Crystal record: CrMn2Fe3Ge2 (R3m)

The starting structure is that of Mn4Fe8GeSi3 (R-3m), with the Fe on one of its sites replaced by Cr, and Si replaced by Ge.

VASP relaxed the atoms and the lattice in PBE, with PBE PAW potentials (Cr_pv, Mn_pv, Fe_pv, Ge_d), a 520 eV cutoff, Gaussian smearing of 0.1 eV and 7×7×7 k-points along the computed cell's own vectors. The spins are collinear and spin–orbit coupling is left out, so no moment has an orbital part. An atom's moment is the part within a sphere round it, so the atoms' moments needn't add up to the cell's. In a test, such moments on V to Ni lay typically 0.2 to 0.4 μB from measured ordered moments. In a test, a search of spin orders like the one below ended with antiparallel spins for three in four known antiferromagnets, and with parallel ones for seven in eight ferromagnets.

Computing times, on virtual CPUs of a shared Intel Xeon server
Method | k-points | Work | Runs | Total CPU time
PBE (VASP) | 7×7×7 | 1 cell of 16 atoms, relaxed | 9 | 11 h
A total includes any relaxation, mostly from another method's geometry, and further runs for band edges, spin states, other properties or references, whose cells and meshes can differ.

The relaxed crystal lies within 0.1 Å of the higher symmetry R-3m. In a test of crystals so near a higher symmetry, about one in twenty had stopped over 1 meV per atom short of its minimum. The PBE formation energy is against the pure elements, each relaxed by the same method, and has no fitted corrections. In a test on known compounds, such values lay typically 0.05 eV per atom from measured enthalpies, and over 0.18 in one case of ten. It doesn't show whether the crystal is stable against other compounds.

The crystal is trigonal, R3m (No. 160, hexagonal axes), with a = 4.055 Å, c = 39.786 Å. These and the sites are of the conventional cell, and the computed one has 16 atoms.

Element | Site | Position | Spin moment in PBE (μB)
Cr | 3a | 0, 0, 0.8115 | −1.54
Cr | 3a | 0, 0, 0.1888 | −1.66
Mn | 3a | 0, 0, 0.3747 | −2.64
Mn | 3a | 0, 0, 0.6248 | 2.54
Mn | 3a | 0, 0, 0.1254 | 2.58
Mn | 3a | 0, 0, 0.8749 | 2.60
Fe | 3a | 0, 0, 0.0627 | −0.62
Fe | 3a | 0, 0, 0.3130 | 0.30
Fe | 3a | 0, 0, 0.5642 | 0.37
Fe | 3a | 0, 0, 0.4353 | 0.77
Fe | 3a | 0, 0, 0.6859 | −0.65
Fe | 3a | 0, 0, 0.9386 | 0.18
Ge | 3a | 0, 0, 0.2518 | −0.01
Ge | 3a | 0, 0, 0.0005 | 0.01
Ge | 3a | 0, 0, 0.7480 | 0.01
Ge | 3a | 0, 0, 0.4999 | 0.03

Net spin moment of the 16-atom cell: PBE gives 2.22 μB
Formation energy: PBE gives −0.087 eV/atom
Volume: PBE gives 11.80 Å³ per atom

In PBE the state given has antiparallel spins that don't cancel, and no gap or one of under 0.1 eV. Its spins started with sizes of 3 μB on Cr and 4 μB on Mn. The crystal was first relaxed from a start with parallel spins, and two other patterns of signs were then tried at that geometry. The lower lay 6 meV per atom of Cr or Mn below the first state, so it was relaxed in its turn and is the one given. The first had antiparallel spins that don't cancel, with a net moment of 8.13 μB for this cell. So small a difference leaves the true order open. The relaxation kept the symmetry of the atoms and their starting spins. Any distortions of under 0.02 Å were then averaged out. The crystal started in the space group R-3m and ended in R3m. That change may belong to this one state at 0 K, and need not be seen in a sample.